Relaxed structures: Cd2Zn3O5

In Cd2Zn3O5, every O atom was replaced by Se or Te. Each began in the structure of Cd2Zn3O5, and the atoms and the lattice relaxed within its symmetry.

Cd2Zn3O5 (I-4m2), relaxed in r2SCAN (our DFT code):
{"group": "I-4m2", "cell": {"a": 3.334, "c": 24.145}, "sites": [["Cd", "4e", 0, 0, 0.3972], ["O", "2c", 0, 0.5, 0.25], ["O", "4f", 0, 0.5, 0.0443], ["O", "4f", 0, 0.5, 0.6614], ["Zn", "2a", 0, 0, 0], ["Zn", "4e", 0, 0, 0.2058]]}

Cd2Zn3O5 (I-4m2), relaxed in PBEsol (our DFT code):
{"group": "I-4m2", "cell": {"a": 3.326, "c": 24.108}, "sites": [["Cd", "4e", 0, 0, 0.1027], ["O", "2d", 0, 0.5, 0.75], ["O", "4f", 0, 0.5, 0.1612], ["O", "4f", 0, 0.5, 0.5444], ["Zn", "2b", 0, 0, 0.5], ["Zn", "4e", 0, 0, 0.2945]]}

Cd2Zn3O5 (I-4m2), relaxed in GAM (VASP):
{"group": "I-4m2", "cell": {"a": 3.436, "c": 24.692}, "sites": [["Cd", "4e", 0, 0, 0.3974], ["O", "2c", 0, 0.5, 0.25], ["O", "4f", 0, 0.5, 0.0446], ["O", "4f", 0, 0.5, 0.6607], ["Zn", "2a", 0, 0, 0], ["Zn", "4e", 0, 0, 0.2053]]}

Cd2Zn3Se5 (I-4m2), relaxed in r2SCAN (our DFT code):
{"group": "I-4m2", "cell": {"a": 4.117, "c": 29.545}, "sites": [["Cd", "4e", 0, 0, 0.3982], ["Se", "2c", 0, 0.5, 0.25], ["Se", "4f", 0, 0.5, 0.0461], ["Se", "4f", 0, 0.5, 0.6576], ["Zn", "2a", 0, 0, 0], ["Zn", "4e", 0, 0, 0.2036]]}

Cd2Zn3Se5 (I-4m2), relaxed in PBEsol (our DFT code):
{"group": "I-4m2", "cell": {"a": 4.092, "c": 29.301}, "sites": [["Cd", "4e", 0, 0, 0.1018], ["Se", "2d", 0, 0.5, 0.75], ["Se", "4f", 0, 0.5, 0.1574], ["Se", "4f", 0, 0.5, 0.5462], ["Zn", "2b", 0, 0, 0.5], ["Zn", "4e", 0, 0, 0.2965]]}

Cd2Zn3Te5 (I-4m2), relaxed in GAM (VASP):
{"group": "I-4m2", "cell": {"a": 4.581, "c": 32.641}, "sites": [["Cd", "4e", 0, 0, 0.3985], ["Te", "2c", 0, 0.5, 0.25], ["Te", "4f", 0, 0.5, 0.0468], ["Te", "4f", 0, 0.5, 0.6561], ["Zn", "2a", 0, 0, 0], ["Zn", "4e", 0, 0, 0.2029]]}
